Orthorhombic La2Ir2Ag from first principles

This crystal was built from La2Ni2Ag (Cmmm) by replacing Ni by Ir.

We optimised the atoms and lattice with plane-wave PBEsol in VASP, keeping the symmetry. For comparison we relaxed it with the machine-learned potential MACE-MPA-0.

Computing times, on virtual CPUs of a shared Intel Xeon server
Method | k-points | One run
PBEsol (VASP) | 11×11×11 | 2.1 min on 4 CPUs
MACE-MPA-0 | n/a | under 1 s on 1 CPU
One run is the wall time to compute the 5-atom cell from scratch, at fixed geometry with those k-points, plus any analysis of its bands, orbitals and charges, which differs between methods.

The density of states is a broadened average over interpolated bands, and can be 20% or more from the value at the Fermi level itself.

The crystal is orthorhombic (Cmmm). Its primitive cell in fractional coordinates:
a, b, c = 7.498, 7.498, 3.955 Å; α, β, γ = 90°, 90°, 148.6°
Ir 0.6881 0.3119 0.5
Ir 0.3119 0.6881 0.5
Ag 0.5 0.5 0.5
La 0.8623 0.1377 0
La 0.1377 0.8623 0

Property | PBEsol | MACE-MPA-0
Formation energy (eV/atom) | −0.461 | −0.532
Volume per atom (Å³) | 23.17 | 24.20
Bulk modulus (GPa) | n/a | 81
Density of states at E_F (states/eV per atom) | 0.58 | n/a

It has no band gap in PBEsol, and the states at the Fermi level are mainly Ir d and La d.

At 0 K, MACE-MPA-0 finds no imaginary vibration in a supercell of 80 atoms.